Relaxed structures: CaRu2Al3

In CaRu2Al3, every Ru atom was replaced by Fe, Os or Ir. Each began in the structure of CaRu2Al3, and the atoms and the lattice relaxed within its symmetry.

CaRu2Al3 (P4/mmm), relaxed in TM (VASP):
{"group": "P4/mmm", "cell": {"a": 3.077, "c": 10.279}, "sites": [["Al", "1d", 0.5, 0.5, 0.5], ["Al", "2h", 0.5, 0.5, 0.2291], ["Ca", "1a", 0, 0, 0], ["Ru", "2g", 0, 0, 0.3554]]}

CaRu2Al3 (P4/mmm), relaxed in HISS (our DFT code):
{"group": "P4/mmm", "cell": {"a": 3.072, "c": 10.306}, "sites": [["Al", "1d", 0.5, 0.5, 0.5], ["Al", "2h", 0.5, 0.5, 0.2345], ["Ca", "1a", 0, 0, 0], ["Ru", "2g", 0, 0, 0.3555]]}

CaRu2Al3 (P4/mmm), relaxed in rev-vdW-DF2 (CP2K):
{"group": "P4/mmm", "cell": {"a": 3.098, "c": 10.337}, "sites": [["Al", "1d", 0.5, 0.5, 0.5], ["Al", "2h", 0.5, 0.5, 0.2289], ["Ca", "1a", 0, 0, 0], ["Ru", "2g", 0, 0, 0.3552]]}

CaFe2Al3 (P4/mmm), spin-polarized, relaxed in PBEsol (our DFT code) (doubtful: it relaxed to a cell whose proportions differ from the given one's by over 8%):
{"group": "P4/mmm", "cell": {"a": 2.937, "c": 10.341}, "sites": [["Al", "1d", 0.5, 0.5, 0.5], ["Al", "2h", 0.5, 0.5, 0.2351], ["Ca", "1a", 0, 0, 0], ["Fe", "2g", 0, 0, 0.366]]}

CaFe2Al3 (P4/mmm), spin-polarized, relaxed in LDA (VASP) (doubtful: it relaxed to a cell whose proportions differ from the given one's by over 8%):
{"group": "P4/mmm", "cell": {"a": 2.908, "c": 10.25}, "sites": [["Al", "1d", 0.5, 0.5, 0.5], ["Al", "2h", 0.5, 0.5, 0.235], ["Ca", "1a", 0, 0, 0], ["Fe", "2g", 0, 0, 0.3651]]}

CaFe2Al3 (P4/mmm), spin-polarized, relaxed in TM (VASP):
{"group": "P4/mmm", "cell": {"a": 3.075, "c": 9.925}, "sites": [["Al", "1d", 0.5, 0.5, 0.5], ["Al", "2h", 0.5, 0.5, 0.2345], ["Ca", "1a", 0, 0, 0], ["Fe", "2g", 0, 0, 0.3747]]}

CaFe2Al3 (P4/mmm), spin-polarized, relaxed in HISS (our DFT code):
{"group": "P4/mmm", "cell": {"a": 3.162, "c": 10.108}, "sites": [["Al", "1d", 0.5, 0.5, 0.5], ["Al", "2h", 0.5, 0.5, 0.2265], ["Ca", "1a", 0, 0, 0], ["Fe", "2g", 0, 0, 0.3659]]}

CaFe2Al3 (P4/mmm), spin-polarized, relaxed in HSE06 (our DFT code):
{"group": "P4/mmm", "cell": {"a": 3.147, "c": 10.134}, "sites": [["Al", "1d", 0.5, 0.5, 0.5], ["Al", "2h", 0.5, 0.5, 0.2288], ["Ca", "1a", 0, 0, 0], ["Fe", "2g", 0, 0, 0.3667]]}

CaOs2Al3 (P4/mmm), relaxed in PBEsol (our DFT code):
{"group": "P4/mmm", "cell": {"a": 3.065, "c": 10.429}, "sites": [["Al", "1d", 0.5, 0.5, 0.5], ["Al", "2h", 0.5, 0.5, 0.2266], ["Ca", "1a", 0, 0, 0], ["Os", "2g", 0, 0, 0.3564]]}

CaOs2Al3 (P4/mmm), relaxed in LDA (VASP):
{"group": "P4/mmm", "cell": {"a": 3.049, "c": 10.345}, "sites": [["Al", "1d", 0.5, 0.5, 0.5], ["Al", "2h", 0.5, 0.5, 0.2248], ["Ca", "1a", 0, 0, 0], ["Os", "2g", 0, 0, 0.3554]]}

CaOs2Al3 (P4/mmm), relaxed in TM (VASP):
{"group": "P4/mmm", "cell": {"a": 3.07, "c": 10.382}, "sites": [["Al", "1d", 0.5, 0.5, 0.5], ["Al", "2h", 0.5, 0.5, 0.2271], ["Ca", "1a", 0, 0, 0], ["Os", "2g", 0, 0, 0.3566]]}

CaOs2Al3 (P4/mmm), relaxed in HISS (our DFT code):
{"group": "P4/mmm", "cell": {"a": 3.096, "c": 10.26}, "sites": [["Al", "1d", 0.5, 0.5, 0.5], ["Al", "2h", 0.5, 0.5, 0.2327], ["Ca", "1a", 0, 0, 0], ["Os", "2g", 0, 0, 0.3545]]}

CaOs2Al3 (P4/mmm), relaxed in HSE06 (our DFT code):
{"group": "P4/mmm", "cell": {"a": 3.101, "c": 10.303}, "sites": [["Al", "1d", 0.5, 0.5, 0.5], ["Al", "2h", 0.5, 0.5, 0.2314], ["Ca", "1a", 0, 0, 0], ["Os", "2g", 0, 0, 0.3545]]}

CaIr2Al3 (P4/mmm), relaxed in PBEsol (our DFT code):
{"group": "P4/mmm", "cell": {"a": 2.962, "c": 11.089}, "sites": [["Al", "1d", 0.5, 0.5, 0.5], ["Al", "2h", 0.5, 0.5, 0.2213], ["Ca", "1a", 0, 0, 0], ["Ir", "2g", 0, 0, 0.3605]]}

CaIr2Al3 (P4/mmm), relaxed in LDA (VASP):
{"group": "P4/mmm", "cell": {"a": 2.948, "c": 10.987}, "sites": [["Al", "1d", 0.5, 0.5, 0.5], ["Al", "2h", 0.5, 0.5, 0.22], ["Ca", "1a", 0, 0, 0], ["Ir", "2g", 0, 0, 0.3596]]}

CaIr2Al3 (P4/mmm), relaxed in TM (VASP):
{"group": "P4/mmm", "cell": {"a": 2.959, "c": 11.096}, "sites": [["Al", "1d", 0.5, 0.5, 0.5], ["Al", "2h", 0.5, 0.5, 0.2218], ["Ca", "1a", 0, 0, 0], ["Ir", "2g", 0, 0, 0.3612]]}

CaIr2Al3 (P4/mmm), relaxed in HISS (our DFT code):
{"group": "P4/mmm", "cell": {"a": 2.951, "c": 11.188}, "sites": [["Al", "1d", 0.5, 0.5, 0.5], ["Al", "2h", 0.5, 0.5, 0.2257], ["Ca", "1a", 0, 0, 0], ["Ir", "2g", 0, 0, 0.3628]]}

CaIr2Al3 (P4/mmm), relaxed in HSE06 (our DFT code):
{"group": "P4/mmm", "cell": {"a": 2.961, "c": 11.203}, "sites": [["Al", "1d", 0.5, 0.5, 0.5], ["Al", "2h", 0.5, 0.5, 0.2246], ["Ca", "1a", 0, 0, 0], ["Ir", "2g", 0, 0, 0.3623]]}

CaIr2Al3 (P4/mmm), relaxed in rev-vdW-DF2 (CP2K):
{"group": "P4/mmm", "cell": {"a": 2.986, "c": 11.143}, "sites": [["Al", "1d", 0.5, 0.5, 0.5], ["Al", "2h", 0.5, 0.5, 0.2206], ["Ca", "1a", 0, 0, 0], ["Ir", "2g", 0, 0, 0.3603]]}

CaFe2Al3 (P4/mmm), held on the lattice of CaRu2Al3, spin-polarized, relaxed in r2SCAN (our DFT code):
{"group": "P4/mmm", "cell": {"a": 3.086, "c": 10.338}, "sites": [["Al", "1d", 0.5, 0.5, 0.5], ["Al", "2h", 0.5, 0.5, 0.2352], ["Ca", "1a", 0, 0, 0], ["Fe", "2g", 0, 0, 0.3738]]}

CaFe2Al3 (P4/mmm), held on the lattice of CaRu2Al3, spin-polarized, relaxed in PBEsol (our DFT code):
{"group": "P4/mmm", "cell": {"a": 3.07, "c": 10.303}, "sites": [["Al", "1d", 0.5, 0.5, 0.5], ["Al", "2h", 0.5, 0.5, 0.2385], ["Ca", "1a", 0, 0, 0], ["Fe", "2g", 0, 0, 0.3775]]}

CaFe2Al3 (P4/mmm), held on the lattice of CaRu2Al3, spin-polarized, relaxed in LDA (VASP) (doubtful):
{"group": "P4/mmm", "cell": {"a": 3.05, "c": 10.21}, "sites": [["Al", "1d", 0.5, 0.5, 0.5], ["Al", "2h", 0.5, 0.5, 0.2393], ["Ca", "1a", 0, 0, 0], ["Fe", "2g", 0, 0, 0.3674]]}

CaFe2Al3 (P4/mmm), held on the lattice of CaRu2Al3, spin-polarized, relaxed in TM (VASP):
{"group": "P4/mmm", "cell": {"a": 3.077, "c": 10.279}, "sites": [["Al", "1d", 0.5, 0.5, 0.5], ["Al", "2h", 0.5, 0.5, 0.2384], ["Ca", "1a", 0, 0, 0], ["Fe", "2g", 0, 0, 0.3777]]}

CaFe2Al3 (P4/mmm), held on the lattice of CaRu2Al3, spin-polarized, relaxed in HISS (our DFT code):
{"group": "P4/mmm", "cell": {"a": 3.072, "c": 10.306}, "sites": [["Al", "1d", 0.5, 0.5, 0.5], ["Al", "2h", 0.5, 0.5, 0.2279], ["Ca", "1a", 0, 0, 0], ["Fe", "2g", 0, 0, 0.3685]]}

CaFe2Al3 (P4/mmm), held on the lattice of CaRu2Al3, spin-polarized, relaxed in HSE06 (our DFT code):
{"group": "P4/mmm", "cell": {"a": 3.078, "c": 10.343}, "sites": [["Al", "1d", 0.5, 0.5, 0.5], ["Al", "2h", 0.5, 0.5, 0.2302], ["Ca", "1a", 0, 0, 0], ["Fe", "2g", 0, 0, 0.3692]]}
